Relaxed structures: Ba3Ca

The outermost plane of Ba on both faces of a (110) film of Ba3Ca was replaced by Sr, La or Eu. The film has 16 atoms in its cell. They relaxed, at the in-plane lattice that an earlier step gave it.

A (110) film of Ba3Ca, about 14 Å thick, relaxed in PBEsol:
16
Lattice="9.3729 0 0 0 6.7543 0 0 0 23.1315" pbc="T T F"
Ba 2.465 0 6.431
Ba 6.908 0 6.431
Ba 0 3.377 6.57
Ca 4.686 3.377 6.846
Ba 0 0 9.734
Ca 4.686 0 9.696
Ba 2.435 3.377 9.997
Ba 6.938 3.377 9.997
Ba 2.435 0 13.134
Ba 6.938 0 13.134
Ba 0 3.377 13.397
Ca 4.686 3.377 13.436
Ca 4.686 0 16.286
Ba 0 0 16.561
Ba 2.465 3.377 16.7
Ba 6.908 3.377 16.7

A (110) film of Ba3Ca, about 14 Å thick, relaxed in r2SCAN:
16
Lattice="9.3729 0 0 0 6.7543 0 0 0 23.1315" pbc="T T F"
Ba 2.445 0 5.898
Ba 6.927 0 5.898
Ba 0 3.377 6.439
Ca 4.686 3.377 6.741
Ca 4.686 0 9.285
Ba 0 0 9.449
Ba 2.44 3.377 10.067
Ba 6.932 3.377 10.067
Ba 2.44 0 13.064
Ba 6.932 0 13.064
Ba 0 3.377 13.682
Ca 4.686 3.377 13.847
Ca 4.686 0 16.39
Ba 0 0 16.692
Ba 2.445 3.377 17.233
Ba 6.927 3.377 17.233

A (110) film of Ba3Ca, about 14 Å thick, with Sr for the outermost Ba, relaxed in PBEsol:
16
Lattice="9.3729 0 0 0 6.7543 0 0 0 23.2582" pbc="T T F"
Sr 2.483 0 6.714
Sr 6.89 0 6.714
Sr 0 3.377 6.738
Ca 4.686 3.377 6.862
Ba 0 0 9.882
Ca 4.686 0 9.857
Ba 2.451 3.377 10
Ba 6.922 3.377 10
Ba 2.451 0 13.258
Ba 6.922 0 13.258
Ba 0 3.377 13.377
Ca 4.686 3.377 13.401
Ca 4.686 0 16.396
Sr 0 0 16.52
Sr 2.483 3.377 16.544
Sr 6.89 3.377 16.544

A (110) film of Ba3Ca, about 14 Å thick, with Sr for the outermost Ba, relaxed in r2SCAN:
16
Lattice="9.3729 0 0 0 6.7543 0 0 0 23.2582" pbc="T T F"
Sr 2.459 0 6.332
Sr 6.913 0 6.332
Sr 0 3.377 6.598
Ca 4.686 3.377 6.786
Ca 4.686 0 9.55
Ba 0 0 9.642
Ba 2.445 3.377 10.052
Ba 6.928 3.377 10.052
Ba 2.445 0 13.207
Ba 6.928 0 13.207
Ba 0 3.377 13.617
Ca 4.686 3.377 13.708
Ca 4.686 0 16.472
Sr 0 0 16.66
Sr 2.459 3.377 16.926
Sr 6.913 3.377 16.926

A (110) film of Ba3Ca, about 14 Å thick, with La for the outermost Ba, relaxed in PBEsol:
16
Lattice="9.3729 0 0 0 6.7543 0 0 0 23.2582" pbc="T T F"
Ca 4.686 3.377 6.748
La 0 3.377 6.874
La 1.731 0 7.075
La 7.642 0 7.075
Ca 4.686 0 9.5
Ba 2.494 3.377 9.903
Ba 6.879 3.377 9.903
Ba 0 0 10.167
Ba 0 3.377 13.091
Ba 2.494 0 13.356
Ba 6.879 0 13.356
Ca 4.686 3.377 13.758
La 1.731 3.377 16.183
La 7.642 3.377 16.183
La 0 0 16.384
Ca 4.686 0 16.51

A (110) film of Ba3Ca, about 14 Å thick, with La for the outermost Ba, relaxed in r2SCAN:
16
Lattice="9.3729 0 0 0 6.7543 0 0 0 23.2582" pbc="T T F"
La 0 3.377 6.57
Ca 4.686 3.377 6.593
La 1.798 0 6.827
La 7.575 0 6.827
Ca 4.686 0 9.375
Ba 2.459 3.377 9.838
Ba 6.914 3.377 9.838
Ba 0 0 9.976
Ba 0 3.377 13.282
Ba 2.459 0 13.42
Ba 6.914 0 13.42
Ca 4.686 3.377 13.883
La 1.798 3.377 16.432
La 7.575 3.377 16.432
La 0 0 16.688
Ca 4.686 0 16.665

A (110) film of Ba3Ca, about 14 Å thick, with Eu for the outermost Ba, spin-polarized, relaxed in PBEsol:
16
Lattice="9.3729 0 0 0 6.7543 0 0 0 23.2582" pbc="T T F"
Eu 0 3.377 6.835
Ca 4.686 3.377 6.829
Eu 2.414 0 6.885
Eu 6.959 0 6.885
Ba 0 0 9.922
Ca 4.686 0 9.886
Ba 2.443 3.377 9.953
Ba 6.93 3.377 9.953
Ba 2.443 0 13.305
Ba 6.93 0 13.305
Ba 0 3.377 13.336
Ca 4.686 3.377 13.372
Eu 0 0 16.423
Ca 4.686 0 16.429
Eu 2.414 3.377 16.373
Eu 6.959 3.377 16.373

A (110) film of Ba3Ca, about 14 Å thick, with Eu for the outermost Ba, spin-polarized, relaxed in r2SCAN:
16
Lattice="9.3729 0 0 0 6.7543 0 0 0 23.2582" pbc="T T F"
Eu 2.357 0 6.482
Eu 7.016 0 6.482
Ca 4.686 3.377 6.726
Eu 0 3.377 6.901
Ca 4.686 0 9.453
Ba 0 0 9.64
Ba 2.502 3.377 10.014
Ba 6.871 3.377 10.014
Ba 2.502 0 13.244
Ba 6.871 0 13.244
Ba 0 3.377 13.618
Ca 4.686 3.377 13.805
Eu 0 0 16.358
Ca 4.686 0 16.532
Eu 2.357 3.377 16.777
Eu 7.016 3.377 16.777
